Crystal record: TaNbSe (Imma)

TaNbSe was modelled from Ta2S (P4/nmm) by making a 1 + 1 superlattice of Ta and Nb (100) planes, then replacing S by Se, then rearranging the Nb and Ta atoms into a pattern of space group Imma.

r2SCAN+D3(BJ): meta-GGA DFT (our DFT code), gave the structure
HSE06+D3(BJ): hybrid DFT (our DFT code), at the r2SCAN+D3(BJ) geometry
rVV10: plane-wave DFT (our DFT code), relaxed for itself
mTASK: meta-GGA DFT (VASP), at the r2SCAN+D3(BJ) geometry

Computing times, on virtual CPUs of a shared AMD EPYC server
Method | k-points | One run
r2SCAN+D3(BJ) (our DFT code) | 7×7×7 | 2.3 min on 1 CPU
r2SCAN+D3(BJ) (VASP) | 7×7×7 | not given
rVV10 (our DFT code) | 7×7×7 | 91 s on 1 CPU
mTASK (VASP) | 7×7×7 | not given
r2SCAN+D3(BJ)+SOC (our DFT code) | 7×7×7 | 3.8 min on 12 CPUs
HSE03 (our DFT code) | 7×7×7 | 82 s on 16 CPUs
HSE06+D3(BJ) (our DFT code) | 7×7×7 | 94 s on 16 CPUs
One run is the wall time to compute the 12-atom cell from scratch, at fixed geometry with those k-points, plus any analysis of its bands, orbitals and charges, which differs between methods.

HSE06+D3(BJ) tends to make a metal's bands too wide and its moments too large, so a GGA is often nearer to measurement. mTASK is a more strongly nonlocal form of the meta-GGA TASK, made for the gaps of low-dimensional materials. The density of states is a broadened average over interpolated bands, and can be 20% or more from the value at the Fermi level itself. The k-mesh alone can make changes of about 3% in the density of states, so its trend here is hardly resolved. In r2SCAN+D3(BJ) another ordering, of space group I4mm, lies 19 meV/atom lower.

{"space_group": "Imma (No. 74)", "abc_angstrom": [4.771, 4.773, 19.704], "angles": [90, 90, 90], "sites": [["Se", "4e", 0, 0.75, 0.1816], ["Se", "4e", 0, 0.25, 0.3185], ["Nb", "4e", 0, 0.75, 0.0383], ["Ta", "4e", 0, 0.25, 0.4616], ["Nb", "4e", 0, 0.25, 0.6218], ["Ta", "4e", 0, 0.25, 0.1221]]}

Property | r2SCAN+D3(BJ) | HSE06+D3(BJ) | rVV10 | mTASK
Formation energy (eV/atom) | −0.580 | n/a | −0.439 | n/a
Volume per atom (Å³) | 18.70 | n/a | 19.77 | n/a
Density of states within 0.4 eV of E_F (states/eV per atom) | 0.55 | 0.48 | 0.63 | 0.48

It has no band gap in r2SCAN+D3(BJ), and the states at the Fermi level are mainly Nb d and Ta d. It has none in HSE03 or HSE06+D3(BJ) either.